Relaxed structures: Mg5RhAg

One point defect at a time was put into Mg5RhAg: Mg vacancy (11-fold site); Rh vacancy; Ag interstitial. The perfect cell has 28 atoms. Its lattice was held, and the atoms relaxed.

A neutral Mg vacancy (11-fold site) in Mg5RhAg (P4/mmm), 28-atom cell, relaxed in r2SCAN:
{"group": "I4/mmm", "cell": {"a": 9.136, "c": 13.178}, "sites": [["Ag", "8h", 0.2402, 0.2402, 0], ["Mg", "2a", 0, 0, 0], ["Mg", "4c", 0, 0.5, 0], ["Mg", "16n", 0, 0.2379, 0.3656], ["Mg", "16n", 0, 0.2537, 0.1477], ["Rh", "4d", 0, 0.5, 0.25], ["Rh", "4e", 0, 0, 0.2416]]}

A neutral Mg vacancy (11-fold site) in Mg5RhAg (P4/mmm), 28-atom cell, relaxed in PBEsol:
{"group": "I4/mmm", "cell": {"a": 9.078, "c": 13.204}, "sites": [["Ag", "8h", 0.2402, 0.2402, 0], ["Mg", "2a", 0, 0, 0], ["Mg", "4c", 0, 0.5, 0], ["Mg", "16n", 0, 0.2383, 0.3652], ["Mg", "16n", 0, 0.2535, 0.1477], ["Rh", "4d", 0, 0.5, 0.25], ["Rh", "4e", 0, 0, 0.2419]]}

A neutral Rh vacancy in Mg5RhAg (P4/mmm), 28-atom cell, relaxed in r2SCAN:
{"group": "I4/mmm", "cell": {"a": 9.136, "c": 13.178}, "sites": [["Ag", "8f", 0.25, 0.25, 0.25], ["Mg", "4d", 0, 0.5, 0.25], ["Mg", "4e", 0, 0, 0.2595], ["Mg", "16n", 0, 0.2509, 0.1105], ["Mg", "16n", 0, 0.2523, 0.3941], ["Rh", "2b", 0, 0, 0.5], ["Rh", "4c", 0, 0.5, 0]]}

A neutral Rh vacancy in Mg5RhAg (P4/mmm), 28-atom cell, relaxed in PBEsol:
{"group": "I4/mmm", "cell": {"a": 9.078, "c": 13.204}, "sites": [["Ag", "8f", 0.25, 0.25, 0.25], ["Mg", "4d", 0, 0.5, 0.25], ["Mg", "4e", 0, 0, 0.2591], ["Mg", "16n", 0, 0.2505, 0.1099], ["Mg", "16n", 0, 0.2521, 0.3944], ["Rh", "2b", 0, 0, 0.5], ["Rh", "4c", 0, 0.5, 0]]}

A neutral Ag interstitial in Mg5RhAg (P4/mmm), 28-atom cell, relaxed in r2SCAN:
{"group": "I4/mmm", "cell": {"a": 9.136, "c": 13.178}, "sites": [["Ag", "2b", 0, 0, 0.5], ["Ag", "4d", 0, 0.5, 0.25], ["Ag", "4e", 0, 0, 0.2585], ["Mg", "8f", 0.25, 0.25, 0.25], ["Mg", "16n", 0, 0.2434, 0.1064], ["Mg", "16n", 0, 0.2649, 0.3906], ["Rh", "8h", 0.2454, 0.2454, 0.5]]}

A neutral Ag interstitial in Mg5RhAg (P4/mmm), 28-atom cell, relaxed in PBEsol:
{"group": "I4/mmm", "cell": {"a": 9.078, "c": 13.204}, "sites": [["Ag", "2b", 0, 0, 0.5], ["Ag", "4d", 0, 0.5, 0.25], ["Ag", "4e", 0, 0, 0.259], ["Mg", "8f", 0.25, 0.25, 0.25], ["Mg", "16n", 0, 0.2433, 0.1061], ["Mg", "16n", 0, 0.2657, 0.3909], ["Rh", "8h", 0.2452, 0.2452, 0.5]]}
